Relaxed structures: ScPb2SbO6

Biaxial strain was applied to ScPb2SbO6 in the (100) plane. Positive strain is tensile. Indices refer to the conventional cell of the ordered crystal (Imm2). The atoms and the rest of the lattice relaxed, so that the only stress is the imposed one.

ScPb2SbO6 (Imm2), relaxed in PBE (GPAW):
{"group": "Imm2", "cell": {"a": 5.778, "b": 8.187, "c": 5.889}, "sites": [["O", "4c", 0.2358, 0.5, 0.7477], ["O", "4c", 0.2427, 0, 0.7256], ["O", "4d", 0, 0.2554, 0.9788], ["Pb", "4d", 0, 0.2411, 0.5611], ["Sb", "2b", 0, 0.5, 0.0024], ["Sc", "2a", 0, 0, 0.0209]]}

ScPb2SbO6 (Imm2), -0.8% biaxial strain in the (100) plane, relaxed in PBE (GPAW):
{"group": "Imm2", "cell": {"a": 5.806, "b": 8.121, "c": 5.842}, "sites": [["O", "4c", 0.2349, 0.5, 0.7475], ["O", "4c", 0.2435, 0, 0.7278], ["O", "4d", 0, 0.2551, 0.98], ["Pb", "4d", 0, 0.2429, 0.5575], ["Sb", "2b", 0, 0.5, 0.0039], ["Sc", "2a", 0, 0, 0.0202]]}

ScPb2SbO6 (Imm2), -1.6% biaxial strain in the (100) plane, relaxed in PBE (GPAW):
{"group": "Imm2", "cell": {"a": 5.836, "b": 8.056, "c": 5.795}, "sites": [["O", "4c", 0.2338, 0.5, 0.7472], ["O", "4c", 0.2445, 0, 0.7301], ["O", "4d", 0, 0.2548, 0.9813], ["Pb", "4d", 0, 0.245, 0.5538], ["Sb", "2b", 0, 0.5, 0.0054], ["Sc", "2a", 0, 0, 0.0196]]}

ScPb2SbO6 (Imm2), -2.4% biaxial strain in the (100) plane, relaxed in PBE (GPAW):
{"group": "Imm2", "cell": {"a": 5.868, "b": 7.99, "c": 5.748}, "sites": [["O", "4c", 0.2327, 0.5, 0.7468], ["O", "4c", 0.2457, 0, 0.7324], ["O", "4d", 0, 0.2545, 0.9826], ["Pb", "4d", 0, 0.247, 0.55], ["Sb", "2b", 0, 0.5, 0.0068], ["Sc", "2a", 0, 0, 0.0191]]}

ScPb2SbO6 (Imm2), -2.4% biaxial strain in the (100) plane, other dimensions held, relaxed in PBE (GPAW):
{"group": "Imm2", "cell": {"a": 5.778, "b": 7.99, "c": 5.748}, "sites": [["O", "4c", 0.2348, 0.5, 0.7484], ["O", "4c", 0.2454, 0, 0.7336], ["O", "4d", 0, 0.2547, 0.9834], ["Pb", "4d", 0, 0.2468, 0.5478], ["Sb", "2b", 0, 0.5, 0.0062], ["Sc", "2a", 0, 0, 0.0169]]}
